Relaxed structures: Ag2TaNbO6

One point defect at a time was put into Ag2TaNbO6: Ta-on-Nb antisite; Nb-on-Ta antisite. The perfect cell has 40 atoms. Its lattice was held, and the atoms relaxed.

A neutral Ta-on-Nb antisite in Ag2TaNbO6 (R-3), 40-atom cell, relaxed in PBEsol (VASP):
{"group": "R-3", "cell": {"a": 10.939, "c": 13.825}, "sites": [["Ag", "6c", 0, 0, 0.2497], ["Ag", "18f", 0.0005, 0.5006, 0.7498], ["Nb", "9d", 0, 0.5, 0.5], ["O", "18f", 0.0002, 0.7153, 0.75], ["O", "18f", 0.0002, 0.2152, 0.75], ["O", "18f", 0.0483, 0.1667, 0.4167], ["O", "18f", 0.0486, 0.8818, 0.9166], ["Ta", "3a", 0, 0, 0], ["Ta", "3b", 0, 0, 0.5], ["Ta", "9e", 0, 0.5, 0]]}

A neutral Nb-on-Ta antisite in Ag2TaNbO6 (R-3), 40-atom cell, relaxed in PBEsol (VASP):
{"group": "R-3", "cell": {"a": 10.939, "c": 13.825}, "sites": [["Ag", "6c", 0, 0, 0.2498], ["Ag", "18f", 0.0005, 0.4999, 0.7498], ["Nb", "3a", 0, 0, 0], ["Nb", "3b", 0, 0, 0.5], ["Nb", "9d", 0, 0.5, 0.5], ["O", "18f", 0.0001, 0.215, 0.7501], ["O", "18f", 0.0003, 0.715, 0.75], ["O", "18f", 0.0483, 0.1665, 0.4167], ["O", "18f", 0.0484, 0.8818, 0.9166], ["Ta", "9e", 0, 0.5, 0]]}
